Relaxed structures: LiLa2FeO6

In LiLa2FeO6, one La atom in 8 was replaced by Sr, Zr or Ba. All runs used one cell of 40 atoms, in which the atoms and the lattice relaxed.

LiLa2FeO6 (R-3), spin-polarized, not the ground state, relaxed in PBE0:
{"group": "R-3", "cell": {"a": 5.446, "c": 13.055}, "sites": [["Fe", "3b", 0, 0, 0.5], ["La", "6c", 0, 0, 0.2499], ["Li", "3a", 0, 0, 0], ["O", "18f", 0.0202, 0.5614, 0.2468]]}

Sr substituting for La in LiLa2FeO6 (R-3), 1 in 8, spin-polarized, not the ground state, relaxed in r2SCAN:
{"group": "R3", "cell": {"a": 10.891, "c": 13.083}, "sites": [["Fe", "3a", 0, 0, 0.4998], ["Fe", "9b", 0.1664, 0.8327, 0.8335], ["La", "3a", 0, 0, 0.7506], ["La", "9b", 0.1658, 0.8322, 0.5832], ["La", "9b", 0.1666, 0.3336, 0.0836], ["Li", "3a", 0, 0, 0.0016], ["Li", "9b", 0.0017, 0.5006, 0.9997], ["O", "9b", 0.0076, 0.2308, 0.7535], ["O", "9b", 0.0086, 0.7329, 0.7522], ["O", "9b", 0.0578, 0.1597, 0.4227], ["O", "9b", 0.0649, 0.3888, 0.9136], ["O", "9b", 0.0656, 0.8917, 0.913], ["O", "9b", 0.1043, 0.6763, 0.9128], ["O", "9b", 0.1578, 0.1006, 0.5811], ["O", "9b", 0.179, 0.0665, 0.0841], ["Sr", "3a", 0, 0, 0.2494]]}

Sr substituting for La in LiLa2FeO6 (R-3), 1 in 8, spin-polarized, not the ground state, relaxed in PBEsol:
{"group": "R3", "cell": {"a": 10.828, "c": 12.949}, "sites": [["Fe", "3a", 0, 0, 0.4999], ["Fe", "9b", 0.1664, 0.8327, 0.8335], ["La", "3a", 0, 0, 0.7509], ["La", "9b", 0.1656, 0.8322, 0.5832], ["La", "9b", 0.1668, 0.334, 0.0836], ["Li", "3a", 0, 0, 0.0015], ["Li", "9b", 0.0015, 0.5005, 0.9998], ["O", "9b", 0.007, 0.2292, 0.7532], ["O", "9b", 0.0084, 0.7314, 0.7514], ["O", "9b", 0.0571, 0.1604, 0.4225], ["O", "9b", 0.0634, 0.3877, 0.9142], ["O", "9b", 0.0639, 0.8905, 0.9134], ["O", "9b", 0.1052, 0.6756, 0.9131], ["O", "9b", 0.1583, 0.1019, 0.5817], ["O", "9b", 0.1787, 0.0645, 0.0834], ["Sr", "3a", 0, 0, 0.2492]]}

Zr substituting for La in LiLa2FeO6 (R-3), 1 in 8, spin-polarized, not the ground state, relaxed in r2SCAN (doubtful: the result may have an error that comes from the set-up or the analysis):
{"group": "R3", "cell": {"a": 10.909, "c": 13.08}, "sites": [["Fe", "3a", 0, 0, 0.5041], ["Fe", "9b", 0.1658, 0.339, 0.8317], ["La", "3a", 0, 0, 0.746], ["La", "9b", 0.0084, 0.5038, 0.752], ["La", "9b", 0.1662, 0.3356, 0.5807], ["Li", "3a", 0, 0, 0.003], ["Li", "9b", 0.0036, 0.5023, 0.9993], ["O", "9b", 0.0054, 0.721, 0.7611], ["O", "9b", 0.0119, 0.2278, 0.7508], ["O", "9b", 0.0433, 0.152, 0.4144], ["O", "9b", 0.0544, 0.3866, 0.9058], ["O", "9b", 0.0687, 0.8827, 0.9158], ["O", "9b", 0.1504, 0.6806, 0.9169], ["O", "9b", 0.1595, 0.1114, 0.5816], ["O", "9b", 0.1828, 0.0686, 0.076], ["Zr", "3a", 0, 0, 0.289]]}

Zr substituting for La in LiLa2FeO6 (R-3), 1 in 8, spin-polarized, not the ground state, relaxed in PBEsol (doubtful: the result may have an error that comes from the set-up or the analysis):
{"group": "R3", "cell": {"a": 10.829, "c": 12.961}, "sites": [["Fe", "3a", 0, 0, 0.5048], ["Fe", "9b", 0.1659, 0.3387, 0.8317], ["La", "3a", 0, 0, 0.75], ["La", "9b", 0.0099, 0.5048, 0.7514], ["La", "9b", 0.1661, 0.3373, 0.5812], ["Li", "3a", 0, 0, 0.0025], ["Li", "9b", 0.0035, 0.5026, 0.9999], ["O", "9b", 0.004, 0.7205, 0.7604], ["O", "9b", 0.0107, 0.227, 0.7501], ["O", "9b", 0.0418, 0.1506, 0.4142], ["O", "9b", 0.0541, 0.3872, 0.9064], ["O", "9b", 0.068, 0.8844, 0.9158], ["O", "9b", 0.1491, 0.6797, 0.9171], ["O", "9b", 0.1582, 0.111, 0.5817], ["O", "9b", 0.1815, 0.0684, 0.0756], ["Zr", "3a", 0, 0, 0.2857]]}

Zr substituting for La in LiLa2FeO6 (R-3), 1 in 8, spin-polarized, not the ground state, relaxed in PBE0 (doubtful: the result may have an error that comes from the set-up or the analysis):
{"group": "R3", "cell": {"a": 10.911, "c": 13.076}, "sites": [["Fe", "3a", 0, 0, 0.5039], ["Fe", "9b", 0.1659, 0.3393, 0.8318], ["La", "3a", 0, 0, 0.7432], ["La", "9b", 0.0081, 0.5034, 0.7522], ["La", "9b", 0.1668, 0.3355, 0.5804], ["Li", "3a", 0, 0, 0.0038], ["Li", "9b", 0.004, 0.5028, 0.9987], ["O", "9b", 0.006, 0.7198, 0.7625], ["O", "9b", 0.0135, 0.227, 0.7515], ["O", "9b", 0.0419, 0.1516, 0.4146], ["O", "9b", 0.0532, 0.3853, 0.9042], ["O", "9b", 0.069, 0.8804, 0.9163], ["O", "9b", 0.1532, 0.6818, 0.9163], ["O", "9b", 0.1588, 0.1126, 0.5822], ["O", "9b", 0.1851, 0.0684, 0.0751], ["Zr", "3a", 0, 0, 0.2914]]}

Ba substituting for La in LiLa2FeO6 (R-3), 1 in 8, spin-polarized, not the ground state, relaxed in r2SCAN:
{"group": "R3", "cell": {"a": 10.917, "c": 13.168}, "sites": [["Ba", "3a", 0, 0, 0.2493], ["Fe", "3a", 0, 0, 0.5024], ["Fe", "9b", 0.0028, 0.5018, 0.4993], ["La", "3a", 0, 0, 0.7509], ["La", "9b", 0.0001, 0.5001, 0.7499], ["La", "9b", 0.1649, 0.8315, 0.5832], ["Li", "3a", 0, 0, 0.0002], ["Li", "9b", 0.0001, 0.4992, 0.0002], ["O", "9b", 0.0068, 0.2302, 0.7537], ["O", "9b", 0.0083, 0.7347, 0.7513], ["O", "9b", 0.0584, 0.1611, 0.4261], ["O", "9b", 0.0661, 0.8941, 0.912], ["O", "9b", 0.0668, 0.3889, 0.9136], ["O", "9b", 0.0956, 0.6763, 0.9117], ["O", "9b", 0.1575, 0.0991, 0.5823], ["O", "9b", 0.1823, 0.0689, 0.0823]]}

Ba substituting for La in LiLa2FeO6 (R-3), 1 in 8, spin-polarized, not the ground state, relaxed in PBEsol:
{"group": "R3", "cell": {"a": 10.85, "c": 13.028}, "sites": [["Ba", "3a", 0, 0, 0.249], ["Fe", "3a", 0, 0, 0.5024], ["Fe", "9b", 0.0026, 0.5017, 0.4994], ["La", "3a", 0, 0, 0.7512], ["La", "9b", 0.0002, 0.5019, 0.25], ["La", "9b", 0.1668, 0.833, 0.0833], ["Li", "3a", 0, 0, 0.0004], ["Li", "9b", 0.0003, 0.4993, 0.0002], ["O", "9b", 0.0061, 0.2284, 0.7536], ["O", "9b", 0.0083, 0.733, 0.7504], ["O", "9b", 0.0577, 0.1617, 0.4256], ["O", "9b", 0.064, 0.8924, 0.9124], ["O", "9b", 0.0655, 0.3879, 0.9144], ["O", "9b", 0.0966, 0.6753, 0.9119], ["O", "9b", 0.1581, 0.1005, 0.5827], ["O", "9b", 0.1818, 0.0665, 0.0818]]}
